Relaxed structures: B2NP

In B2NP, every P atom was replaced by As or Sb. Each began in the structure of B2NP, and the atoms and the lattice relaxed within its symmetry.

B2NAs (P-6m2), unstable to distortion according to a learned potential, relaxed in rev-vdW-DF2 (VASP):
{"group": "P-6m2", "cell": {"a": 3.055, "c": 6.644}, "sites": [["As", "1c", "1/3", "2/3", 0], ["B", "1e", "2/3", "1/3", 0], ["B", "1f", "2/3", "1/3", 0.5], ["N", "1b", 0, 0, 0.5]]}
